Relaxed structures: V2CN

In V2CN, one C atom in 8 was replaced by B or P. All runs used one cell of 32 atoms, in which the atoms and the lattice relaxed.

B substituting for C in V2CN (P4/mmm), 1 in 8, relaxed in PBE (VASP):
{"group": "I4/mmm", "cell": {"a": 8.279, "c": 8.31}, "sites": [["B", "2a", 0, 0, 0], ["C", "2b", 0, 0, 0.5], ["C", "4c", 0, 0.5, 0], ["C", "8h", 0.2495, 0.2495, 0], ["N", "16n", 0, 0.2498, 0.2499], ["V", "4d", 0, 0.5, 0.25], ["V", "4e", 0, 0, 0.2555], ["V", "8f", 0.25, 0.25, 0.25], ["V", "8i", 0, 0.2554, 0], ["V", "8j", 0, 0.2489, 0.5]]}

B substituting for C in V2CN (P4/mmm), 1 in 8, relaxed in r2SCAN (VASP):
{"group": "I4/mmm", "cell": {"a": 8.262, "c": 8.294}, "sites": [["B", "2a", 0, 0, 0], ["C", "2b", 0, 0, 0.5], ["C", "4c", 0, 0.5, 0], ["C", "8h", 0.2495, 0.2495, 0], ["N", "16n", 0, 0.2499, 0.25], ["V", "4d", 0, 0.5, 0.25], ["V", "4e", 0, 0, 0.2544], ["V", "8f", 0.25, 0.25, 0.25], ["V", "8i", 0, 0.2547, 0], ["V", "8j", 0, 0.2488, 0.5]]}

P substituting for C in V2CN (P4/mmm), 1 in 8, relaxed in PBE (VASP):
{"group": "I4/mmm", "cell": {"a": 8.375, "c": 8.381}, "sites": [["C", "2b", 0, 0, 0.5], ["C", "4c", 0, 0.5, 0], ["C", "8h", 0.2497, 0.2497, 0.5], ["N", "16n", 0, 0.2499, 0.2505], ["P", "2a", 0, 0, 0], ["V", "4d", 0, 0.5, 0.25], ["V", "4e", 0, 0, 0.274], ["V", "8f", 0.25, 0.25, 0.25], ["V", "8i", 0, 0.273, 0], ["V", "8j", 0, 0.2474, 0.5]]}

P substituting for C in V2CN (P4/mmm), 1 in 8, relaxed in r2SCAN (VASP):
{"group": "I4/mmm", "cell": {"a": 8.358, "c": 8.363}, "sites": [["C", "2b", 0, 0, 0.5], ["C", "4c", 0, 0.5, 0], ["C", "8h", 0.2495, 0.2495, 0.5], ["N", "16n", 0, 0.25, 0.2506], ["P", "2a", 0, 0, 0], ["V", "4d", 0, 0.5, 0.25], ["V", "4e", 0, 0, 0.2738], ["V", "8f", 0.25, 0.25, 0.25], ["V", "8i", 0, 0.2728, 0], ["V", "8j", 0, 0.2471, 0.5]]}
